Relaxed structures: Bi2O2Se

In Bi2O2Se, every Se atom was replaced by S or Te. Each began in the structure of Bi2O2Se, and the atoms and the lattice relaxed within its symmetry.

Bi2O2S (I4/mmm), held on the lattice of Bi2O2Se, relaxed in PBE (VASP):
{"group": "I4/mmm", "cell": {"a": 3.927, "c": 12.398}, "sites": [["Bi", "4e", 0, 0, 0.3541], ["O", "4d", 0, 0.5, 0.25], ["S", "2a", 0, 0, 0]]}
